Computed properties of HfZrSi8C10 (Cm)

HfZrSi8C10 was derived from TiSi4C5 (Imm2; itself made from SiC by substitution) by replacing 50% of the Ti by Hf in an ordered pattern, then replacing Ti by Zr.

VASP relaxed the cell in PBE, with PBE PAW potentials (C, Si, Zr_sv, Hf_pv), a 520 eV cutoff, Gaussian smearing of 0.1 eV. A copy was also relaxed with the machine-learned potential PET-OMat-S.

Computing times, on virtual CPUs of a shared server
Method | k-points | One run
PBE (VASP) | 6×6×6 | 2.9 min on 6 CPUs
PET-OMat-S | n/a | under 1 s on 1 CPU
One run is the wall time to compute the 20-atom cell from scratch, at fixed geometry with those k-points, plus any analysis of its bands, orbitals and charges, which differs between methods.

The formation energy's elemental references include diamond-cubic C.

Monoclinic, Cm (No. 8), with a = 5.473 Å, b = 16.285 Å, c = 5.473 Å, β = 109.2°
C 4b (0.495, 0.3000, 0.505), 4b (0.495, 0.2003, 0.005), 4b (0.494, 0.3864, 0.007), 4b (0.492, 0.1148, 0.508), 2a (0.530, 0, 0.968), 2a (0.032, 0, 0.470)
Si 4b (0.123, 0.2043, 0.878), 4b (0.122, 0.2954, 0.378), 4b (0.126, 0.1068, 0.374), 4b (0.126, 0.3931, 0.874)
Hf 2a (0.122, 0, 0.878)
Zr 2a (0.621, 0, 0.379)

At 0 K, PET-OMat-S finds no imaginary vibration in a supercell of 80 atoms.

Property | Method and value
Band gap (eV) | PBE gives 0.77
Formation energy (eV/atom) | PBE gives −0.142, PET-OMat-S gives −0.131
Volume per atom (Å³) | PBE gives 11.52, PET-OMat-S gives 11.52
Bulk modulus (GPa) | PET-OMat-S gives 186
Harmonic-mean electron mass (m_e) | PBE gives 0.358
Harmonic-mean hole mass (m_e) | PBE gives 0.73

In PBE the gap is direct; the valence edge is mainly C p.